Relaxed structures: LaTiSi2

The amount of Nb in LaTiSi2 was varied, by putting it in place of one Ti atom in cells of 32 and 16 atoms. In each cell the atoms and the lattice relaxed.

Nb substituting for Ti in LaTiSi2 (Pmc21), 12.5% Nb, relaxed in PBE (GPAW):
32
Lattice="0 6.3035 7.2218 0 -6.3019 7.2205 7.4665 -6.3027 -0.0007" pbc="T T T"
Ti 0 -0.492 1.415
La 5.615 -3.827 2.39
Si 5.594 -6.709 3.317
Si 1.872 -0.406 3.317
Si 0 -1.867 3.729
Si 3.742 -1.847 3.736
Ti 3.73 -5.802 5.007
Nb 0 0.494 5
Ti 3.736 0.5 5.008
La 5.607 -8.781 5.987
La 1.859 -2.479 5.988
La 5.601 -2.487 5.98
Si 1.869 -5.918 6.933
Si 5.597 -5.908 6.931
Si 1.869 0.395 6.932
Si 5.598 0.385 6.934
Si 0 -4.467 7.343
Si 3.727 -4.454 7.344
Si 0 1.849 7.347
Si 3.74 1.849 7.345
Ti 3.736 -6.798 8.62
Ti 0 -0.49 8.62
Ti 3.73 -0.495 8.621
La 1.851 -3.826 9.611
La 5.593 -3.811 9.59
La 1.874 2.492 9.59
Si 5.599 -6.68 10.543
Si 1.867 -0.377 10.543
Si 0 -1.825 10.954
Si 3.724 -1.846 10.957
Ti 0 0.505 12.234
La 1.866 -2.486 13.201

Nb substituting for Ti in LaTiSi2 (Pmc21), 25% Nb, relaxed in PBE (GPAW):
16
Lattice="-3.7317 6.3138 0.0013 -3.7317 -6.3138 -0.0013 3.7317 0.0015 7.2077" pbc="T T T"
Si -3.732 -4.47 0.124
Si -3.732 1.857 0.125
Ti -3.732 -0.488 1.399
Ti 0 -0.493 1.401
La -1.876 -3.831 2.384
La -1.856 2.482 2.385
Si -1.871 -0.4 3.31
Si -1.861 5.914 3.311
Si 0 -1.862 3.717
Si -3.732 -1.846 3.737
Ti -3.732 0.505 4.993
Nb 0 0.504 4.984
La -1.852 -2.482 5.978
La -1.879 3.831 5.979
Si -1.865 0.396 6.918
Si 1.865 0.396 6.918
